Relaxed structures: Ba4Ta2O9

A uniaxial stress strained Ba4Ta2O9 along [1-100]. Positive strain is tensile. The atoms and the rest of the lattice relaxed, so that the only stress is the imposed one.

Ba4Ta2O9 (P63/m), -2.4% uniaxial strain along [1-100], relaxed in r2SCAN:
{"group": "P2_1/m", "cell": {"a": 6.0, "b": 16.667, "c": 6.0, "beta": 118.4}, "sites": [["Ba", "2a", 0, 0, 0], ["Ba", "2e", 0.0065, 0.75, 0.0045], ["Ba", "4f", 0.3312, 0.1341, 0.6676], ["O", "2e", 0.0481, 0.75, 0.5727], ["O", "2e", 0.4368, 0.75, 0.4771], ["O", "2e", 0.4763, 0.25, 0.0423], ["O", "4f", 0.1206, 0.6077, 0.363], ["O", "4f", 0.2462, 0.6103, 0.8977], ["O", "4f", 0.3492, 0.1098, 0.239], ["Ta", "4f", 0.3368, 0.6602, 0.6704]]}

Ba4Ta2O9 (P63/m), -2.4% uniaxial strain along [1-100], relaxed in PBEsol:
{"group": "P2_1/m", "cell": {"a": 5.952, "b": 16.582, "c": 5.952, "beta": 118.35}, "sites": [["Ba", "2a", 0, 0, 0], ["Ba", "2e", 0.007, 0.75, 0.0049], ["Ba", "4f", 0.3309, 0.1354, 0.6674], ["O", "2e", 0.0465, 0.75, 0.5751], ["O", "2e", 0.4346, 0.75, 0.4737], ["O", "2e", 0.4723, 0.25, 0.0403], ["O", "4f", 0.116, 0.6073, 0.362], ["O", "4f", 0.2492, 0.6104, 0.9037], ["O", "4f", 0.3468, 0.1096, 0.2413], ["Ta", "4f", 0.337, 0.6601, 0.6708]]}

Ba4Ta2O9 (P63/m), -1.2% uniaxial strain along [1-100], relaxed in r2SCAN:
{"group": "P2_1/m", "cell": {"a": 6.048, "b": 16.599, "c": 6.048, "beta": 119.22}, "sites": [["Ba", "2a", 0, 0, 0], ["Ba", "2e", 0.0022, 0.75, 0.0035], ["Ba", "4f", 0.333, 0.6339, 0.6678], ["O", "2e", 0.0441, 0.25, 0.4749], ["O", "2e", 0.4275, 0.25, 0.9528], ["O", "2e", 0.4755, 0.75, 0.4324], ["O", "4f", 0.1057, 0.1094, 0.7531], ["O", "4f", 0.2431, 0.1091, 0.3525], ["O", "4f", 0.3595, 0.6081, 0.1149], ["Ta", "4f", 0.3315, 0.1599, 0.6648]]}

Ba4Ta2O9 (P63/m), -1.2% uniaxial strain along [1-100], relaxed in PBEsol:
{"group": "P2_1/m", "cell": {"a": 5.999, "b": 16.517, "c": 6.0, "beta": 119.18}, "sites": [["Ba", "2a", 0, 0, 0], ["Ba", "2e", 0.0037, 0.75, 0.0023], ["Ba", "4f", 0.3321, 0.1353, 0.6671], ["O", "2e", 0.0455, 0.75, 0.5746], ["O", "2e", 0.4304, 0.75, 0.4719], ["O", "2e", 0.4712, 0.25, 0.0424], ["O", "4f", 0.1101, 0.6079, 0.3578], ["O", "4f", 0.2496, 0.6094, 0.8996], ["O", "4f", 0.3503, 0.109, 0.2457], ["Ta", "4f", 0.3352, 0.6598, 0.6687]]}

Ba4Ta2O9 (P63/m), +1.2% uniaxial strain along [1-100], relaxed in r2SCAN:
{"group": "P2_1/m", "cell": {"a": 6.068, "b": 16.455, "c": 6.145, "beta": 119.58}, "sites": [["Ba", "2a", 0, 0, 0], ["Ba", "2e", 0.004, 0.25, 0.0021], ["Ba", "4f", 0.3344, 0.1333, 0.6681], ["O", "2e", 0.0447, 0.75, 0.4731], ["O", "2e", 0.4229, 0.75, 0.9507], ["O", "2e", 0.4728, 0.25, 0.4249], ["O", "4f", 0.1027, 0.6087, 0.75], ["O", "4f", 0.2475, 0.6075, 0.3598], ["O", "4f", 0.36, 0.1077, 0.1087], ["Ta", "4f", 0.3313, 0.6592, 0.6665]]}

Ba4Ta2O9 (P63/m), +1.2% uniaxial strain along [1-100], relaxed in PBEsol:
{"group": "P2_1/m", "cell": {"a": 6.02, "b": 16.382, "c": 6.095, "beta": 119.59}, "sites": [["Ba", "2a", 0, 0, 0], ["Ba", "2e", 0.0039, 0.25, 0.0021], ["Ba", "4f", 0.3343, 0.1348, 0.6681], ["O", "2e", 0.0433, 0.75, 0.4695], ["O", "2e", 0.4214, 0.75, 0.9527], ["O", "2e", 0.4692, 0.25, 0.4231], ["O", "4f", 0.0983, 0.6087, 0.7478], ["O", "4f", 0.2503, 0.6073, 0.3578], ["O", "4f", 0.3575, 0.1077, 0.1037], ["Ta", "4f", 0.3315, 0.6591, 0.6667]]}

Ba4Ta2O9 (P63/m), +2.4% uniaxial strain along [1-100], relaxed in r2SCAN:
{"group": "P2_1/m", "cell": {"a": 6.043, "b": 16.383, "c": 6.194, "beta": 119.19}, "sites": [["Ba", "2a", 0, 0, 0], ["Ba", "2e", 0.0079, 0.25, 0.0049], ["Ba", "4f", 0.3352, 0.1329, 0.6695], ["O", "2e", 0.0435, 0.75, 0.4723], ["O", "2e", 0.4182, 0.75, 0.9474], ["O", "2e", 0.4719, 0.25, 0.4224], ["O", "4f", 0.097, 0.6089, 0.7472], ["O", "4f", 0.2479, 0.6065, 0.3631], ["O", "4f", 0.3636, 0.107, 0.1086], ["Ta", "4f", 0.3295, 0.6589, 0.6663]]}

Ba4Ta2O9 (P63/m), +2.4% uniaxial strain along [1-100], relaxed in PBEsol:
{"group": "P2_1/m", "cell": {"a": 5.994, "b": 16.313, "c": 6.143, "beta": 119.19}, "sites": [["Ba", "2a", 0, 0, 0], ["Ba", "2e", 0.0076, 0.25, 0.0048], ["Ba", "4f", 0.3348, 0.1345, 0.6693], ["O", "2e", 0.0425, 0.75, 0.4691], ["O", "2e", 0.417, 0.75, 0.9496], ["O", "2e", 0.468, 0.25, 0.4207], ["O", "4f", 0.0931, 0.6089, 0.7454], ["O", "4f", 0.2511, 0.6063, 0.3615], ["O", "4f", 0.3604, 0.1072, 0.1033], ["Ta", "4f", 0.3301, 0.6588, 0.6666]]}

Ba4Ta2O9 (P63/m), +2.4% uniaxial strain along [1-100], other dimensions held, relaxed in r2SCAN:
{"group": "P2_1/m", "cell": {"a": 6.098, "b": 16.515, "c": 6.208, "beta": 119.41}, "sites": [["Ba", "2a", 0, 0, 0], ["Ba", "2e", 0.0055, 0.25, 0.0037], ["Ba", "4f", 0.3342, 0.1343, 0.6683], ["O", "2e", 0.0467, 0.75, 0.4726], ["O", "2e", 0.4186, 0.75, 0.9474], ["O", "2e", 0.4714, 0.25, 0.4212], ["O", "4f", 0.1009, 0.609, 0.7471], ["O", "4f", 0.2504, 0.6074, 0.3633], ["O", "4f", 0.3624, 0.108, 0.1081], ["Ta", "4f", 0.3311, 0.6592, 0.6667]]}

Ba4Ta2O9 (P63/m), +2.4% uniaxial strain along [1-100], other dimensions held, relaxed in PBEsol:
{"group": "P2_1/m", "cell": {"a": 6.047, "b": 16.451, "c": 6.156, "beta": 119.41}, "sites": [["Ba", "2a", 0, 0, 0], ["Ba", "2e", 0.0019, 0.25, 0.9963], ["Ba", "4f", 0.3342, 0.6358, 0.6684], ["O", "2e", 0.0485, 0.25, 0.5806], ["O", "2e", 0.4242, 0.25, 0.4693], ["O", "2e", 0.4675, 0.75, 0.0505], ["O", "4f", 0.1084, 0.1073, 0.3614], ["O", "4f", 0.2568, 0.1081, 0.8969], ["O", "4f", 0.3513, 0.609, 0.2549], ["Ta", "4f", 0.3357, 0.1592, 0.6669]]}
